Computed properties of Ca4MnCu5Ni2As8 (I-42m)

This crystal was derived from Ca2Cu3NiAs4 (P-4m2) by replacing 16.7% of the Cu by Mn in an ordered pattern.

r2SCAN: meta-GGA DFT (VASP), gave the structure
PBEsol: plane-wave DFT (Quantum ESPRESSO), relaxed for itself
PET-OMat-S: machine-learned potential, relaxed for itself

Computing times, on virtual CPUs of a shared Intel Xeon server
Method | k-points | One run
r2SCAN (VASP) | 5×5×5 | not given
PBEsol (Quantum ESPRESSO) | 5×5×5 | 10 min on 16 CPUs
PET-OMat-S | n/a | under 1 s on 1 CPU
PBEsol+DMFT (w2dynamics) | 6×6×6 | not given
One run is the wall time to compute the 20-atom cell from scratch, at fixed geometry with those k-points, plus any analysis of its bands, orbitals and charges, which differs between methods. DMFT's k-points and times are for primitive cells, which can have fewer atoms, and one run covers its bands and all the iterations of its loop.

r2SCAN tends to overstate a metal's moments. The formation energy's elemental references include antiferromagnetic fcc Mn. The density of states is a broadened average over interpolated bands, and can be 20% or more from the value at the Fermi level itself. The spins were started parallel, and another order may lie lower.

Tetragonal, I-42m (No. 121), with a = 5.909 Å, c = 20.037 Å
Ca 8i (0.247, 0.247, 0.3767)
Ni 4c (0, 1/2, 0)
Mn 2a (0, 0, 0)
Cu 2b (0, 0, 1/2), 8i (0.250, 0.250, 0.1838)
As 4e (0, 0, 0.2500), 4d (0, 1/2, 1/4), 8i (0.250, 0.250, 0.0651)

Property | r2SCAN | PBEsol | PET-OMat-S
Formation energy (eV/atom) | −0.616 | −0.546 | −0.520
Spin moment per atom (μB) | 0.13 | 0.13 | n/a
Volume per atom (Å³) | 17.49 | 16.95 | 17.71
Bulk modulus (GPa) | n/a | n/a | 74
Density of states within 0.4 eV of E_F (states/eV per atom) | 0.35 | 0.36 | n/a

It has no band gap in r2SCAN, and the states at the Fermi level are mainly Ni d and As p. Dynamical mean-field theory (PBEsol+DMFT in w2dynamics; U = 6 eV and J = 0.76 eV on Mn d; U = 8.5 eV and J = 0.93 eV on Ni d; a static U of 2 eV on As p) describes the paramagnet at 600 K. Such results depend on U and J, and some true Mott insulators stay metals. The paramagnet is a metal whose carriers scatter off the localised d electrons of Mn, so no mass enhancement is given. It has unscreened d moments of up to 3.5 μB.

At 0 K, PET-OMat-S finds no imaginary vibration in a supercell of 80 atoms. Its r2SCAN energy of mixing from Ca2Cu3NiAs4 and Ca2Mn3NiAs4 in the P-4m2 structure is −21 meV/atom.